Relaxed structures: CrMnO4

In CrMnO4 at 5 GPa, every Cr atom was replaced by V or Mo. Each began in the structure of CrMnO4, and the atoms and the lattice relaxed at 5 GPa within its symmetry.

MoMnO4 (Cmmm), at 5 GPa, spin-polarized, relaxed in PBEsol (VASP):
{"group": "Cmmm", "cell": {"a": 6.39, "b": 6.57, "c": 2.795}, "sites": [["Mn", "2a", 0, 0, 0], ["Mo", "2c", 0, 0.5, 0.5], ["O", "4h", 0.1988, 0, 0.5], ["O", "4i", 0, 0.2858, 0]]}
